Relaxed structures: Y2NbFeSi2

In Y2NbFeSi2, one Fe atom in 4 was replaced by Co or Ru. All runs used one cell of 24 atoms, in which the atoms and the lattice relaxed.

Y2NbFeSi2 (P-4m2), spin-polarized, relaxed in r2SCAN:
{"group": "P-4m2", "cell": {"a": 3.964, "c": 7.516}, "sites": [["Fe", "1b", 0.5, 0.5, 0], ["Nb", "1a", 0, 0, 0], ["Si", "2g", 0, 0.5, 0.7754], ["Y", "2g", 0, 0.5, 0.3482]]}

Y2NbFeSi2 (P-4m2), spin-polarized, relaxed in PBEsol:
{"group": "P-4m2", "cell": {"a": 3.882, "c": 7.441}, "sites": [["Fe", "1b", 0.5, 0.5, 0], ["Nb", "1a", 0, 0, 0], ["Si", "2g", 0, 0.5, 0.7743], ["Y", "2g", 0, 0.5, 0.3488]]}

Y2NbFeSi2 (P-4m2), spin-polarized, relaxed in HSE06:
{"group": "P-4m2", "cell": {"a": 3.975, "c": 7.526}, "sites": [["Fe", "1b", 0.5, 0.5, 0], ["Nb", "1a", 0, 0, 0], ["Si", "2g", 0, 0.5, 0.7726], ["Y", "2g", 0, 0.5, 0.3469]]}

Ru substituting for Fe in Y2NbFeSi2 (P-4m2), 1 in 4, spin-polarized, relaxed in r2SCAN:
{"group": "I-4m2", "cell": {"a": 7.917, "c": 15.07}, "sites": [["Fe", "2b", 0, 0, 0.5], ["Fe", "4f", 0, 0.5, 0.0024], ["Nb", "8g", 0.2483, 0.2483, 0], ["Ru", "2a", 0, 0, 0], ["Si", "8i", 0, 0.2483, 0.1135], ["Si", "8i", 0, 0.2503, 0.6118], ["Y", "8i", 0, 0.2495, 0.3262], ["Y", "8i", 0, 0.2507, 0.8253]]}

Ru substituting for Fe in Y2NbFeSi2 (P-4m2), 1 in 4, spin-polarized, relaxed in PBEsol:
{"group": "I-4m2", "cell": {"a": 7.778, "c": 14.897}, "sites": [["Fe", "2b", 0, 0, 0.5], ["Fe", "4f", 0, 0.5, 0.0001], ["Nb", "8g", 0.2471, 0.2471, 0.5], ["Ru", "2a", 0, 0, 0], ["Si", "8i", 0, 0.2514, 0.6142], ["Si", "8i", 0, 0.2526, 0.1128], ["Y", "8i", 0, 0.2491, 0.3253], ["Y", "8i", 0, 0.2493, 0.8258]]}

Ru substituting for Fe in Y2NbFeSi2 (P-4m2), 1 in 4, spin-polarized, relaxed in HSE06:
{"group": "I-4m2", "cell": {"a": 7.928, "c": 15.07}, "sites": [["Fe", "2b", 0, 0, 0.5], ["Fe", "4f", 0, 0.5, 0.0021], ["Nb", "8g", 0.2482, 0.2482, 0], ["Ru", "2a", 0, 0, 0], ["Si", "8i", 0, 0.245, 0.1135], ["Si", "8i", 0, 0.2502, 0.6139], ["Y", "8i", 0, 0.2506, 0.3269], ["Y", "8i", 0, 0.2513, 0.8256]]}
